Relaxed structures: RuO2

In RuO2, every Ru atom was replaced by Nb, Hf, Ta or Ir. Each began in the structure of RuO2, and the atoms and the lattice relaxed within its symmetry.

RuO2 (Pa-3), relaxed in rVV10 (VASP):
{"group": "Pa-3", "cell": {"a": 4.913}, "sites": [["O", "8c", 0.1486, 0.6486, 0.8514], ["Ru", "4a", 0, 0, 0]]}

NbO2 (Pa-3), unstable to distortion according to a learned potential, relaxed in rVV10 (VASP):
{"group": "Pa-3", "cell": {"a": 5.15}, "sites": [["Nb", "4a", 0, 0, 0], ["O", "8c", 0.1551, 0.6551, 0.8449]]}

HfO2 (Pa-3), unstable to distortion according to a learned potential, relaxed in r2SCAN (our DFT code):
{"group": "Pa-3", "cell": {"a": 5.16}, "sites": [["Hf", "4a", 0, 0, 0], ["O", "8c", 0.1675, 0.6675, 0.8325]]}

HfO2 (Pa-3), unstable to distortion according to a learned potential, relaxed in PBEsol (our DFT code):
{"group": "Pa-3", "cell": {"a": 5.147}, "sites": [["Hf", "4a", 0, 0, 0], ["O", "8c", 0.1683, 0.6683, 0.8317]]}

HfO2 (Pa-3), unstable to distortion according to a learned potential, relaxed in rVV10 (VASP):
{"group": "Pa-3", "cell": {"a": 5.201}, "sites": [["Hf", "4a", 0, 0, 0], ["O", "8c", 0.166, 0.666, 0.834]]}

TaO2 (Pa-3), unstable to distortion according to a learned potential, relaxed in r2SCAN (our DFT code):
{"group": "Pa-3", "cell": {"a": 5.044}, "sites": [["O", "8c", 0.1552, 0.6552, 0.8448], ["Ta", "4a", 0, 0, 0]]}

TaO2 (Pa-3), unstable to distortion according to a learned potential, relaxed in PBEsol (our DFT code):
{"group": "Pa-3", "cell": {"a": 5.03}, "sites": [["O", "8c", 0.1544, 0.6544, 0.8456], ["Ta", "4a", 0, 0, 0]]}

TaO2 (Pa-3), unstable to distortion according to a learned potential, relaxed in rVV10 (VASP):
{"group": "Pa-3", "cell": {"a": 5.117}, "sites": [["O", "8c", 0.1545, 0.6545, 0.8455], ["Ta", "4a", 0, 0, 0]]}

IrO2 (Pa-3), relaxed in rVV10 (VASP):
{"group": "Pa-3", "cell": {"a": 4.974}, "sites": [["Ir", "4a", 0, 0, 0], ["O", "8c", 0.1502, 0.6502, 0.8498]]}

TaO2 (Pa-3), held on the lattice of RuO2, relaxed in r2SCAN (our DFT code):
{"group": "Pa-3", "cell": {"a": 4.838}, "sites": [["O", "8c", 0.1493, 0.6493, 0.8507], ["Ta", "4a", 0, 0, 0]]}

TaO2 (Pa-3), held on the lattice of RuO2, relaxed in PBEsol (our DFT code):
{"group": "Pa-3", "cell": {"a": 4.817}, "sites": [["O", "8c", 0.1478, 0.6478, 0.8522], ["Ta", "4a", 0, 0, 0]]}

TaO2 (Pa-3), held on the lattice of RuO2, relaxed in rVV10 (VASP):
{"group": "Pa-3", "cell": {"a": 4.913}, "sites": [["O", "8c", 0.1488, 0.6488, 0.8512], ["Ta", "4a", 0, 0, 0]]}
